Relaxed structures: YSc2InN

In YSc2InN, one Sc atom in 12 was replaced by Ti or W. All runs used one cell of 30 atoms, in which the atoms and the lattice relaxed.

YSc2InN (P2/m), relaxed in r2SCAN:
{"group": "P2/m", "cell": {"a": 4.503, "b": 4.503, "c": 4.749, "beta": 90.01}, "sites": [["In", "1e", 0.5, 0.5, 0], ["N", "1c", 0, 0, 0.5], ["Sc", "1f", 0, 0.5, 0.5], ["Sc", "1g", 0.5, 0, 0.5], ["Y", "1a", 0, 0, 0]]}

YSc2InN (started in P2/m), relaxed in PBEsol:
{"group": "P4/mmm", "cell": {"a": 4.461, "c": 4.704}, "sites": [["In", "1c", 0.5, 0.5, 0], ["N", "1b", 0, 0, 0.5], ["Sc", "2e", 0, 0.5, 0.5], ["Y", "1a", 0, 0, 0]]}

Ti substituting for Sc in YSc2InN (P2/m), 1 in 12, relaxed in r2SCAN:
{"group": "C2/m", "cell": {"a": 13.088, "b": 8.925, "c": 10.507, "beta": 111.15}, "sites": [["In", "4i", 0.0829, 0, 0.8317], ["In", "4i", 0.0837, 0.5, 0.8328], ["In", "4i", 0.2488, 0, 0.4993], ["N", "4h", 0, 0.2555, 0.5], ["N", "8j", 0.1666, 0.2498, 0.1665], ["Sc", "2c", 0, 0, 0.5], ["Sc", "4g", 0, 0.2536, 0], ["Sc", "4i", 0.1637, 0, 0.1656], ["Sc", "4i", 0.1703, 0.5, 0.1693], ["Sc", "8j", 0.1655, 0.2575, 0.6656], ["Ti", "2d", 0, 0.5, 0.5], ["Y", "4e", 0.25, 0.25, 0], ["Y", "8j", 0.0831, 0.2537, 0.3341]]}

Ti substituting for Sc in YSc2InN (P2/m), 1 in 12, relaxed in PBEsol:
{"group": "C2/m", "cell": {"a": 12.962, "b": 8.844, "c": 10.406, "beta": 111.13}, "sites": [["In", "4i", 0.0829, 0, 0.8318], ["In", "4i", 0.0837, 0.5, 0.8326], ["In", "4i", 0.249, 0, 0.4992], ["N", "4h", 0, 0.2558, 0.5], ["N", "8j", 0.1666, 0.2498, 0.1666], ["Sc", "2c", 0, 0, 0.5], ["Sc", "4g", 0, 0.2534, 0], ["Sc", "4i", 0.1638, 0, 0.1655], ["Sc", "4i", 0.17, 0.5, 0.1688], ["Sc", "8j", 0.1657, 0.2569, 0.6658], ["Ti", "2d", 0, 0.5, 0.5], ["Y", "4e", 0.25, 0.25, 0], ["Y", "8j", 0.0831, 0.2536, 0.334]]}

W substituting for Sc in YSc2InN (P2/m), 1 in 12, relaxed in r2SCAN:
{"group": "C2/m", "cell": {"a": 13.125, "b": 8.853, "c": 10.533, "beta": 111.34}, "sites": [["In", "4i", 0.0824, 0, 0.8299], ["In", "4i", 0.0841, 0.5, 0.8337], ["In", "4i", 0.2467, 0, 0.4987], ["N", "4h", 0, 0.2477, 0.5], ["N", "8j", 0.1661, 0.2495, 0.1654], ["Sc", "2c", 0, 0, 0.5], ["Sc", "4g", 0, 0.2612, 0], ["Sc", "4i", 0.1557, 0, 0.1609], ["Sc", "4i", 0.1787, 0.5, 0.1753], ["Sc", "8j", 0.163, 0.2708, 0.6628], ["W", "2d", 0, 0.5, 0.5], ["Y", "4e", 0.25, 0.25, 0], ["Y", "8j", 0.083, 0.2591, 0.335]]}

W substituting for Sc in YSc2InN (P2/m), 1 in 12, relaxed in PBEsol:
{"group": "C2/m", "cell": {"a": 12.994, "b": 8.773, "c": 10.43, "beta": 111.29}, "sites": [["In", "4i", 0.0824, 0, 0.83], ["In", "4i", 0.0842, 0.5, 0.833], ["In", "4i", 0.2469, 0, 0.4985], ["N", "4h", 0, 0.2501, 0.5], ["N", "8j", 0.1662, 0.2496, 0.1657], ["Sc", "2c", 0, 0, 0.5], ["Sc", "4g", 0, 0.2604, 0], ["Sc", "4i", 0.1565, 0, 0.1609], ["Sc", "4i", 0.1774, 0.5, 0.1739], ["Sc", "8j", 0.164, 0.2688, 0.6637], ["W", "2d", 0, 0.5, 0.5], ["Y", "4e", 0.25, 0.25, 0], ["Y", "8j", 0.083, 0.2584, 0.3346]]}
